Relaxed structures: CuInO3

In CuInO3, one O atom in 21 (site 3 of 3) was replaced by F or Cl. All runs used one cell of 35 atoms, in which the atoms and the lattice relaxed.

CuInO3 (R3m), relaxed in r2SCAN:
{"group": "R3m", "cell": {"a": 3.402, "c": 16.852}, "sites": [["Cu", "3a", 0, 0, 0.0002], ["In", "3a", 0, 0, 0.4956], ["O", "3a", 0, 0, 0.1091], ["O", "3a", 0, 0, 0.3394], ["O", "3a", 0, 0, 0.8908]]}

CuInO3 (R3m), relaxed in PBEsol:
{"group": "R3m", "cell": {"a": 3.396, "c": 16.911}, "sites": [["Cu", "3a", 0, 0, 0.0001], ["In", "3a", 0, 0, 0.4955], ["O", "3a", 0, 0, 0.109], ["O", "3a", 0, 0, 0.3398], ["O", "3a", 0, 0, 0.8908]]}

F substituting for O (site 3 of 3) in CuInO3 (R3m), 1 in 21, relaxed in r2SCAN:
{"group": "R3", "cell": {"a": 8.976, "c": 17.095}, "sites": [["Cu", "3a", 0, 0, 0.9951], ["Cu", "9b", 0.057, 0.8151, 0.6668], ["Cu", "9b", 0.1427, 0.4178, 0.9988], ["F", "3a", 0, 0, 0.1215], ["In", "3a", 0, 0, 0.4977], ["In", "9b", 0.0532, 0.8035, 0.1839], ["In", "9b", 0.1429, 0.4307, 0.4948], ["O", "3a", 0, 0, 0.6708], ["O", "3a", 0, 0, 0.8815], ["O", "9b", 0.0473, 0.7976, 0.7745], ["O", "9b", 0.0519, 0.8115, 0.3213], ["O", "9b", 0.0638, 0.8279, 0.5583], ["O", "9b", 0.138, 0.4176, 0.8905], ["O", "9b", 0.1466, 0.424, 0.1075], ["O", "9b", 0.1499, 0.4371, 0.6661]]}

F substituting for O (site 3 of 3) in CuInO3 (R3m), 1 in 21, relaxed in PBEsol:
{"group": "R3", "cell": {"a": 8.958, "c": 17.161}, "sites": [["Cu", "3a", 0, 0, 0.005], ["Cu", "9b", 0.056, 0.2467, 0.6678], ["Cu", "9b", 0.1481, 0.723, 0.9997], ["F", "3a", 0, 0, 0.8802], ["In", "3a", 0, 0, 0.502], ["In", "9b", 0.0455, 0.2362, 0.1711], ["In", "9b", 0.1365, 0.7195, 0.4834], ["O", "3a", 0, 0, 0.1174], ["O", "3a", 0, 0, 0.33], ["O", "9b", 0.0458, 0.2297, 0.0012], ["O", "9b", 0.0526, 0.2471, 0.7761], ["O", "9b", 0.055, 0.2423, 0.5592], ["O", "9b", 0.132, 0.7141, 0.892], ["O", "9b", 0.1441, 0.7184, 0.3451], ["O", "9b", 0.1607, 0.7299, 0.1081]]}

Cl substituting for O (site 3 of 3) in CuInO3 (R3m), 1 in 21, relaxed in r2SCAN:
{"group": "R3", "cell": {"a": 9.049, "c": 17.244}, "sites": [["Cl", "3a", 0, 0, 0.8922], ["Cu", "3a", 0, 0, 0.0143], ["Cu", "9b", 0.0619, 0.2513, 0.6678], ["Cu", "9b", 0.1555, 0.7255, 0.9981], ["In", "3a", 0, 0, 0.5084], ["In", "9b", 0.0446, 0.2383, 0.1704], ["In", "9b", 0.1284, 0.723, 0.4758], ["O", "3a", 0, 0, 0.1198], ["O", "3a", 0, 0, 0.3239], ["O", "9b", 0.0489, 0.2365, 0.0078], ["O", "9b", 0.0547, 0.247, 0.7747], ["O", "9b", 0.0572, 0.245, 0.5591], ["O", "9b", 0.1322, 0.7135, 0.8898], ["O", "9b", 0.1427, 0.719, 0.3448], ["O", "9b", 0.1717, 0.7327, 0.1073]]}

Cl substituting for O (site 3 of 3) in CuInO3 (R3m), 1 in 21, relaxed in PBEsol:
{"group": "R3", "cell": {"a": 9.023, "c": 17.315}, "sites": [["Cl", "3a", 0, 0, 0.1066], ["Cu", "3a", 0, 0, 0.9857], ["Cu", "9b", 0.0576, 0.8204, 0.6688], ["Cu", "9b", 0.1434, 0.4189, 0.9989], ["In", "3a", 0, 0, 0.4924], ["In", "9b", 0.0556, 0.7946, 0.1899], ["In", "9b", 0.1393, 0.4283, 0.4969], ["O", "3a", 0, 0, 0.676], ["O", "3a", 0, 0, 0.8805], ["O", "9b", 0.0467, 0.7987, 0.7771], ["O", "9b", 0.0523, 0.8086, 0.3221], ["O", "9b", 0.0657, 0.8378, 0.5598], ["O", "9b", 0.1418, 0.4223, 0.8919], ["O", "9b", 0.145, 0.4229, 0.1074], ["O", "9b", 0.1452, 0.4305, 0.6583]]}
